Relaxed structures: MnPt3

Films of MnPt3 with (111) faces were cut to different thicknesses. Each has the bulk's composition, and bare surfaces. The in-plane lattice was held at the bulk's, and all atoms relaxed.

The (111) surface of MnPt3 (Pm-3m), 15.6 Å film, spin-polarized, relaxed in PBEsol:
28
Lattice="5.4772 0 0 -2.7386 4.7434 0 0 0 26.4119" pbc="T T F"
Pt 0 1.599 6.521
Mn 2.739 1.581 6.477
Pt -1.353 3.944 6.521
Pt 1.353 3.944 6.521
Mn 0 3.162 8.703
Pt 1.37 0.791 8.753
Pt 4.107 0.791 8.753
Pt 2.739 3.161 8.753
Mn 0 0 10.981
Pt -1.368 2.372 10.974
Pt 1.368 2.372 10.974
Pt 0 4.742 10.974
Pt 0 1.581 13.206
Mn 2.739 1.581 13.206
Pt -1.369 3.953 13.206
Pt 1.369 3.953 13.206
Pt 1.368 0.79 15.438
Pt 4.109 0.79 15.438
Mn 0 3.162 15.431
Pt 2.739 3.164 15.438
Mn 0 0 17.709
Pt 2.739 0.001 17.659
Pt 1.37 2.371 17.659
Pt 4.107 2.371 17.659
Pt 0 1.563 19.891
Mn 2.739 1.581 19.934
Pt -1.385 3.962 19.891
Pt 1.385 3.962 19.891

The (111) surface of MnPt3 (Pm-3m), 20.1 Å film, spin-polarized, relaxed in PBEsol:
36
Lattice="5.4772 0 0 -2.7386 4.7434 0 0 0 30.8825" pbc="T T F"
Pt 0 1.6 6.519
Mn 2.739 1.581 6.477
Pt -1.353 3.943 6.519
Pt 1.353 3.943 6.519
Mn 0 3.162 8.7
Pt 1.37 0.791 8.751
Pt 4.107 0.791 8.751
Pt 2.739 3.161 8.751
Mn 0 0 10.981
Pt -1.368 2.372 10.972
Pt 1.368 2.372 10.972
Pt 0 4.742 10.972
Pt 0 1.581 13.203
Mn 2.739 1.581 13.209
Pt -1.369 3.953 13.203
Pt 1.369 3.953 13.203
Pt 1.369 0.791 15.441
Pt 4.108 0.791 15.441
Mn 0 3.162 15.441
Pt 2.739 3.162 15.441
Mn 0 0 17.674
Pt 2.739 0 17.679
Pt -1.369 2.372 17.679
Pt 1.369 2.372 17.679
Pt 0 1.582 19.911
Mn 2.739 1.581 19.901
Pt -1.368 3.952 19.911
Pt 1.368 3.952 19.911
Pt 1.368 0.79 22.132
Pt 4.109 0.79 22.132
Pt 2.739 3.163 22.132
Mn 0 3.162 22.183
Mn 0 0 24.405
Pt -1.353 2.381 24.364
Pt 1.353 2.381 24.364
Pt 0 4.725 24.364
